Relaxed structures: BiSeBr

Biaxial strain was applied to BiSeBr in the (0001) plane. Positive strain is tensile. Indices refer to the conventional cell of the ordered crystal (P63mc). The atoms and the rest of the lattice relaxed, so that the only stress is the imposed one.

BiSeBr (P63mc), relaxed in rVV10 (our DFT code):
{"group": "P6_3mc", "cell": {"a": 4.2, "c": 12.666}, "sites": [["Bi", "2b", "1/3", "2/3", 0.9981], ["Br", "2a", 0, 0, 0.1534], ["Se", "2b", "1/3", "2/3", 0.3742]]}

BiSeBr (P63mc), relaxed in vdW-DF3-opt1 (Quantum ESPRESSO):
{"group": "P6_3mc", "cell": {"a": 4.117, "c": 12.63}, "sites": [["Bi", "2b", "1/3", "2/3", 0.9987], ["Br", "2a", 0, 0, 0.152], ["Se", "2b", "1/3", "2/3", 0.375]]}

BiSeBr (P63mc), relaxed in r2SCAN+D3(BJ)+SOC (our DFT code):
{"group": "P6_3mc", "cell": {"a": 4.132, "c": 12.844}, "sites": [["Bi", "2b", "1/3", "2/3", 0.9983], ["Br", "2a", 0, 0, 0.1497], ["Se", "2b", "1/3", "2/3", 0.3777]]}

BiSeBr (P63mc), +0.75% biaxial strain in the (0001) plane, relaxed in HSE06+D3 (VASP):
{"group": "P6_3mc", "cell": {"a": 4.165, "c": 13.027}, "sites": [["Bi", "2b", "1/3", "2/3", 0.9987], ["Br", "2a", 0, 0, 0.1438], ["Se", "2b", "1/3", "2/3", 0.3832]]}

BiSeBr (P63mc), +0.75% biaxial strain in the (0001) plane, relaxed in rVV10 (our DFT code):
{"group": "P6_3mc", "cell": {"a": 4.231, "c": 12.568}, "sites": [["Bi", "2b", "1/3", "2/3", 0.9981], ["Br", "2a", 0, 0, 0.1532], ["Se", "2b", "1/3", "2/3", 0.3744]]}

BiSeBr (P63mc), +0.75% biaxial strain in the (0001) plane, relaxed in r2SCAN+D3(BJ) (our DFT code):
{"group": "P6_3mc", "cell": {"a": 4.162, "c": 12.795}, "sites": [["Bi", "2b", "1/3", "2/3", 0.9984], ["Br", "2a", 0, 0, 0.1478], ["Se", "2b", "1/3", "2/3", 0.3795]]}

BiSeBr (P63mc), +0.75% biaxial strain in the (0001) plane, relaxed in LDA (VASP):
{"group": "P6_3mc", "cell": {"a": 4.111, "c": 12.227}, "sites": [["Bi", "2b", "1/3", "2/3", 0.9988], ["Br", "2a", 0, 0, 0.1537], ["Se", "2b", "1/3", "2/3", 0.3732]]}

BiSeBr (P63mc), +0.75% biaxial strain in the (0001) plane, relaxed in r2SCAN+D3(BJ)+SOC (our DFT code):
{"group": "P6_3mc", "cell": {"a": 4.163, "c": 12.754}, "sites": [["Bi", "2b", "1/3", "2/3", 0.9982], ["Br", "2a", 0, 0, 0.1494], ["Se", "2b", "1/3", "2/3", 0.378]]}

BiSeBr (P63mc), +1.5% biaxial strain in the (0001) plane, relaxed in HSE06+D3 (VASP):
{"group": "P6_3mc", "cell": {"a": 4.196, "c": 12.936}, "sites": [["Bi", "2b", "1/3", "2/3", 0.9986], ["Br", "2a", 0, 0, 0.1435], ["Se", "2b", "1/3", "2/3", 0.3836]]}

BiSeBr (P63mc), +1.5% biaxial strain in the (0001) plane, relaxed in rVV10 (our DFT code):
{"group": "P6_3mc", "cell": {"a": 4.263, "c": 12.466}, "sites": [["Bi", "2b", "1/3", "2/3", 0.998], ["Br", "2a", 0, 0, 0.153], ["Se", "2b", "1/3", "2/3", 0.3746]]}

BiSeBr (P63mc), +1.5% biaxial strain in the (0001) plane, relaxed in r2SCAN+D3(BJ) (our DFT code):
{"group": "P6_3mc", "cell": {"a": 4.193, "c": 12.702}, "sites": [["Bi", "2b", "1/3", "2/3", 0.9984], ["Br", "2a", 0, 0, 0.1475], ["Se", "2b", "1/3", "2/3", 0.3798]]}

BiSeBr (P63mc), +1.5% biaxial strain in the (0001) plane, relaxed in LDA (VASP):
{"group": "P6_3mc", "cell": {"a": 4.141, "c": 12.127}, "sites": [["Bi", "2b", "1/3", "2/3", 0.9987], ["Br", "2a", 0, 0, 0.1535], ["Se", "2b", "1/3", "2/3", 0.3735]]}

BiSeBr (P63mc), +1.5% biaxial strain in the (0001) plane, relaxed in r2SCAN+D3(BJ)+SOC (our DFT code):
{"group": "P6_3mc", "cell": {"a": 4.194, "c": 12.661}, "sites": [["Bi", "2b", "1/3", "2/3", 0.9982], ["Br", "2a", 0, 0, 0.1492], ["Se", "2b", "1/3", "2/3", 0.3783]]}

BiSeBr (P63mc), +2.25% biaxial strain in the (0001) plane, relaxed in HSE06+D3 (VASP):
{"group": "P6_3mc", "cell": {"a": 4.227, "c": 12.851}, "sites": [["Bi", "2b", "1/3", "2/3", 0.9985], ["Br", "2a", 0, 0, 0.1431], ["Se", "2b", "1/3", "2/3", 0.3841]]}

BiSeBr (P63mc), +2.25% biaxial strain in the (0001) plane, relaxed in rVV10 (our DFT code):
{"group": "P6_3mc", "cell": {"a": 4.294, "c": 12.361}, "sites": [["Bi", "2b", "1/3", "2/3", 0.9979], ["Br", "2a", 0, 0, 0.1529], ["Se", "2b", "1/3", "2/3", 0.3748]]}

BiSeBr (P63mc), +2.25% biaxial strain in the (0001) plane, relaxed in r2SCAN+D3(BJ) (our DFT code):
{"group": "P6_3mc", "cell": {"a": 4.224, "c": 12.607}, "sites": [["Bi", "2b", "1/3", "2/3", 0.9983], ["Br", "2a", 0, 0, 0.1472], ["Se", "2b", "1/3", "2/3", 0.3802]]}

BiSeBr (P63mc), +2.25% biaxial strain in the (0001) plane, relaxed in LDA (VASP):
{"group": "P6_3mc", "cell": {"a": 4.172, "c": 12.025}, "sites": [["Bi", "2b", "1/3", "2/3", 0.9987], ["Br", "2a", 0, 0, 0.1533], ["Se", "2b", "1/3", "2/3", 0.3737]]}

BiSeBr (P63mc), +2.25% biaxial strain in the (0001) plane, relaxed in vdW-DF3-opt1 (Quantum ESPRESSO):
{"group": "P6_3mc", "cell": {"a": 4.209, "c": 12.337}, "sites": [["Bi", "2b", "1/3", "2/3", 0.9985], ["Br", "2a", 0, 0, 0.1514], ["Se", "2b", "1/3", "2/3", 0.3758]]}

BiSeBr (P63mc), +2.25% biaxial strain in the (0001) plane, relaxed in r2SCAN+D3(BJ)+SOC (our DFT code):
{"group": "P6_3mc", "cell": {"a": 4.225, "c": 12.565}, "sites": [["Bi", "2b", "1/3", "2/3", 0.9981], ["Br", "2a", 0, 0, 0.149], ["Se", "2b", "1/3", "2/3", 0.3786]]}

BiSeBr (P63mc), +2.25% biaxial strain in the (0001) plane, other dimensions held, relaxed in HSE06+D3 (VASP):
{"group": "P6_3mc", "cell": {"a": 4.227, "c": 13.112}, "sites": [["Bi", "2b", "1/3", "2/3", 0.9987], ["Br", "2a", 0, 0, 0.1408], ["Se", "2b", "1/3", "2/3", 0.3862]]}

BiSeBr (P63mc), +2.25% biaxial strain in the (0001) plane, other dimensions held, relaxed in rVV10 (our DFT code):
{"group": "P6_3mc", "cell": {"a": 4.294, "c": 12.666}, "sites": [["Bi", "2b", "1/3", "2/3", 0.9981], ["Br", "2a", 0, 0, 0.1502], ["Se", "2b", "1/3", "2/3", 0.3773]]}

BiSeBr (P63mc), +2.25% biaxial strain in the (0001) plane, other dimensions held, relaxed in r2SCAN+D3(BJ) (our DFT code):
{"group": "P6_3mc", "cell": {"a": 4.224, "c": 12.884}, "sites": [["Bi", "2b", "1/3", "2/3", 0.9985], ["Br", "2a", 0, 0, 0.1447], ["Se", "2b", "1/3", "2/3", 0.3825]]}

BiSeBr (P63mc), +2.25% biaxial strain in the (0001) plane, other dimensions held, relaxed in LDA (VASP):
{"group": "P6_3mc", "cell": {"a": 4.172, "c": 12.322}, "sites": [["Bi", "2b", "1/3", "2/3", 0.9989], ["Br", "2a", 0, 0, 0.1503], ["Se", "2b", "1/3", "2/3", 0.3764]]}

BiSeBr (P63mc), +2.25% biaxial strain in the (0001) plane, other dimensions held, relaxed in r2SCAN+D3(BJ)+SOC (our DFT code):
{"group": "P6_3mc", "cell": {"a": 4.225, "c": 12.843}, "sites": [["Bi", "2b", "1/3", "2/3", 0.9983], ["Br", "2a", 0, 0, 0.1464], ["Se", "2b", "1/3", "2/3", 0.381]]}
